Relaxed structures: Ti2S3Se

In Ti2S3Se, a fraction x of the Se atoms was replaced by Te. Every composition used one cell of 12 atoms with 2 of these sites, and the atoms and the lattice relaxed.

Ti2S3Se (Pm), relaxed in r2SCAN+D3(BJ) (VASP):
{"group": "Pm", "cell": {"a": 5.804, "b": 3.432, "c": 5.951, "beta": 90.07}, "sites": [["S", "1a", 0.2364, 0, 0.6669], ["S", "1a", 0.7586, 0, 0.3322], ["S", "1b", 0.7541, 0.5, 0.8335], ["Se", "1b", 0.2652, 0.5, 0.1673], ["Ti", "1a", 0.991, 0, 0.9964], ["Ti", "1b", 0.9946, 0.5, 0.5036]]}

Ti4S6TeSe (Cm), relaxed in rev-vdW-DF2 (VASP):
{"group": "Cm", "cell": {"a": 11.926, "b": 6.84, "c": 8.424, "beta": 134.84}, "sites": [["S", "2a", 0.2086, 0.5, 0.7502], ["S", "2a", 0.2109, 0, 0.755], ["S", "4b", 0.0315, 0.2508, 0.2303], ["S", "4b", 0.4663, 0.2514, 0.7625], ["Se", "2a", 0.296, 0.5, 0.2607], ["Te", "2a", 0.3158, 0, 0.3015], ["Ti", "2a", 0.4879, 0.5, 0.9857], ["Ti", "2a", 0.4937, 0, 0.993], ["Ti", "4b", 0.2457, 0.2538, 0.9841]]}

Ti2S3Te (Pm), relaxed in r2SCAN+D3(BJ) (VASP):
{"group": "Pm", "cell": {"a": 6.062, "b": 3.443, "c": 6.154, "beta": 90.32}, "sites": [["S", "1a", 0.3321, 0, 0.7852], ["S", "1a", 0.6721, 0, 0.2258], ["S", "1b", 0.1674, 0.5, 0.2408], ["Te", "1b", 0.829, 0.5, 0.7123], ["Ti", "1a", 0.0108, 0, 0.0202], ["Ti", "1b", 0.4887, 0.5, 0.0156]]}

Ti2S3Te (Pm), relaxed in rev-vdW-DF2 (VASP):
{"group": "Pm", "cell": {"a": 6.033, "b": 3.406, "c": 6.149, "beta": 90.14}, "sites": [["S", "1a", 0.3326, 0, 0.7804], ["S", "1a", 0.6723, 0, 0.2297], ["S", "1b", 0.1669, 0.5, 0.2462], ["Te", "1b", 0.8293, 0.5, 0.7064], ["Ti", "1a", 0.0115, 0, 0.0209], ["Ti", "1b", 0.4875, 0.5, 0.0164]]}
